Relaxed structures: POI3

A uniaxial stress strained POI3 along [001]. Positive strain is tensile. Indices refer to the conventional cell of the ordered crystal (Pmn21). The atoms and the rest of the lattice relaxed, so that the only stress is the imposed one.

POI3 (Pmn21), +0.5% uniaxial strain along [001], relaxed in rev-vdW-DF2 (VASP):
{"group": "Pmn2_1", "cell": {"a": 11.523, "b": 6.021, "c": 5.3}, "sites": [["I", "2a", 0, 0.6863, 0.131], ["I", "4b", 0.1751, 0.2413, 0.7547], ["O", "2a", 0, 0.1359, 0.2337], ["P", "2a", 0, 0.2907, 0.0128]]}

POI3 (Pmn21), +0.5% uniaxial strain along [001], relaxed in r2SCAN+D3(BJ) (VASP):
{"group": "Pmn2_1", "cell": {"a": 11.598, "b": 6.06, "c": 5.383}, "sites": [["I", "2a", 0, 0.6743, 0.1297], ["I", "4b", 0.1705, 0.2382, 0.7579], ["O", "2a", 0, 0.1342, 0.2277], ["P", "2a", 0, 0.2868, 0.0136]]}

POI3 (Pmn21), +0.5% uniaxial strain along [001], relaxed in PBEsol+D3 (SIESTA) (doubtful: it relaxed to a cell whose proportions differ from the given one's by over 8%):
{"group": "Pmn2_1", "cell": {"a": 11.205, "b": 5.906, "c": 4.796}, "sites": [["I", "2a", 0, 0.6913, 0.1394], ["I", "4b", 0.1843, 0.2456, 0.7423], ["O", "2a", 0, 0.1275, 0.2547], ["P", "2a", 0, 0.2886, 0.0081]]}

POI3 (Pmn21), +1% uniaxial strain along [001], relaxed in HSE06+D3 (VASP):
{"group": "Pmn2_1", "cell": {"a": 11.765, "b": 6.137, "c": 5.706}, "sites": [["I", "2a", 0, 0.649, 0.1309], ["I", "4b", 0.1649, 0.2293, 0.7661], ["O", "2a", 0, 0.1163, 0.2099], ["P", "2a", 0, 0.2717, 0.0136]]}

POI3 (Pmn21), +1% uniaxial strain along [001], relaxed in rev-vdW-DF2 (VASP):
{"group": "Pmn2_1", "cell": {"a": 11.513, "b": 6.019, "c": 5.326}, "sites": [["I", "2a", 0, 0.6864, 0.1303], ["I", "4b", 0.175, 0.241, 0.7553], ["O", "2a", 0, 0.136, 0.233], ["P", "2a", 0, 0.2906, 0.0129]]}

POI3 (Pmn21), +1% uniaxial strain along [001], relaxed in r2SCAN+D3(BJ) (VASP):
{"group": "Pmn2_1", "cell": {"a": 11.589, "b": 6.059, "c": 5.409}, "sites": [["I", "2a", 0, 0.6714, 0.1295], ["I", "4b", 0.1704, 0.2356, 0.7584], ["O", "2a", 0, 0.1315, 0.2267], ["P", "2a", 0, 0.284, 0.0138]]}

POI3 (Pmn21), +1% uniaxial strain along [001], relaxed in PBEsol+D3 (SIESTA) (doubtful: it relaxed to a cell whose proportions differ from the given one's by over 8%):
{"group": "Pmn2_1", "cell": {"a": 11.197, "b": 5.898, "c": 4.819}, "sites": [["I", "2a", 0, 0.6925, 0.1386], ["I", "4b", 0.184, 0.2455, 0.7428], ["O", "2a", 0, 0.1286, 0.2543], ["P", "2a", 0, 0.2895, 0.0084]]}

POI3 (Pmn21), +1.5% uniaxial strain along [001], relaxed in HSE06+D3 (VASP):
{"group": "Pmn2_1", "cell": {"a": 11.75, "b": 6.136, "c": 5.734}, "sites": [["I", "2a", 0, 0.6486, 0.1304], ["I", "4b", 0.165, 0.2289, 0.7669], ["O", "2a", 0, 0.1159, 0.209], ["P", "2a", 0, 0.2712, 0.0136]]}

POI3 (Pmn21), +1.5% uniaxial strain along [001], relaxed in rev-vdW-DF2 (VASP):
{"group": "Pmn2_1", "cell": {"a": 11.503, "b": 6.016, "c": 5.353}, "sites": [["I", "2a", 0, 0.687, 0.1296], ["I", "4b", 0.175, 0.2411, 0.756], ["O", "2a", 0, 0.1367, 0.2322], ["P", "2a", 0, 0.2911, 0.0129]]}

POI3 (Pmn21), +1.5% uniaxial strain along [001], relaxed in r2SCAN+D3(BJ) (VASP):
{"group": "Pmn2_1", "cell": {"a": 11.578, "b": 6.056, "c": 5.436}, "sites": [["I", "2a", 0, 0.6724, 0.1286], ["I", "4b", 0.1704, 0.2359, 0.7592], ["O", "2a", 0, 0.1325, 0.226], ["P", "2a", 0, 0.2847, 0.0138]]}

POI3 (Pmn21), +1.5% uniaxial strain along [001], relaxed in PBEsol+D3 (SIESTA) (doubtful: it relaxed to a cell whose proportions differ from the given one's by over 8%):
{"group": "Pmn2_1", "cell": {"a": 11.189, "b": 5.892, "c": 4.843}, "sites": [["I", "2a", 0, 0.6937, 0.1376], ["I", "4b", 0.1839, 0.2454, 0.7434], ["O", "2a", 0, 0.13, 0.2539], ["P", "2a", 0, 0.2903, 0.0085]]}

POI3 (Pmn21), +1.5% uniaxial strain along [001], other dimensions held, relaxed in HSE06+D3 (VASP):
{"group": "Pmn2_1", "cell": {"a": 11.793, "b": 6.142, "c": 5.734}, "sites": [["I", "2a", 0, 0.6458, 0.1307], ["I", "4b", 0.1644, 0.2266, 0.7668], ["O", "2a", 0, 0.1136, 0.2089], ["P", "2a", 0, 0.2689, 0.0136]]}

POI3 (Pmn21), +1.5% uniaxial strain along [001], other dimensions held, relaxed in rev-vdW-DF2 (VASP):
{"group": "Pmn2_1", "cell": {"a": 11.536, "b": 6.024, "c": 5.353}, "sites": [["I", "2a", 0, 0.6865, 0.13], ["I", "4b", 0.1745, 0.2414, 0.756], ["O", "2a", 0, 0.1366, 0.2319], ["P", "2a", 0, 0.2911, 0.013]]}

POI3 (Pmn21), +1.5% uniaxial strain along [001], other dimensions held, relaxed in r2SCAN+D3(BJ) (VASP):
{"group": "Pmn2_1", "cell": {"a": 11.608, "b": 6.063, "c": 5.436}, "sites": [["I", "2a", 0, 0.6767, 0.1283], ["I", "4b", 0.17, 0.2402, 0.7594], ["O", "2a", 0, 0.1371, 0.2259], ["P", "2a", 0, 0.2892, 0.0137]]}

POI3 (Pmn21), +1.5% uniaxial strain along [001], other dimensions held, relaxed in PBEsol+D3 (SIESTA) (doubtful: it relaxed to a cell whose proportions differ from the given one's by over 8%):
{"group": "Pmn2_1", "cell": {"a": 11.214, "b": 5.911, "c": 4.843}, "sites": [["I", "2a", 0, 0.6915, 0.1382], ["I", "4b", 0.1835, 0.2454, 0.7433], ["O", "2a", 0, 0.1287, 0.2532], ["P", "2a", 0, 0.2892, 0.0087]]}
